Relaxed structures: YSn3

In YSn3, every Sn atom was replaced by Al, In or Pt. Each began in the structure of YSn3, and the atoms and the lattice relaxed within its symmetry.

YSn3 (Pm-3m), relaxed in PBE (GPAW):
{"group": "Pm-3m", "cell": {"a": 4.715}, "sites": [["Sn", "3c", 0, 0.5, 0.5], ["Y", "1a", 0, 0, 0]]}

YIn3 (Pm-3m), held on the lattice of YSn3, relaxed in PBEsol (our DFT code):
{"group": "Pm-3m", "cell": {"a": 4.645}, "sites": [["In", "3c", 0, 0.5, 0.5], ["Y", "1a", 0, 0, 0]]}

YIn3 (Pm-3m), held on the lattice of YSn3, relaxed in PBE (GPAW):
{"group": "Pm-3m", "cell": {"a": 4.715}, "sites": [["In", "3c", 0, 0.5, 0.5], ["Y", "1a", 0, 0, 0]]}

YIn3 (Pm-3m), held on the lattice of YSn3, relaxed in r2SCAN (our DFT code):
{"group": "Pm-3m", "cell": {"a": 4.696}, "sites": [["In", "3c", 0, 0.5, 0.5], ["Y", "1a", 0, 0, 0]]}
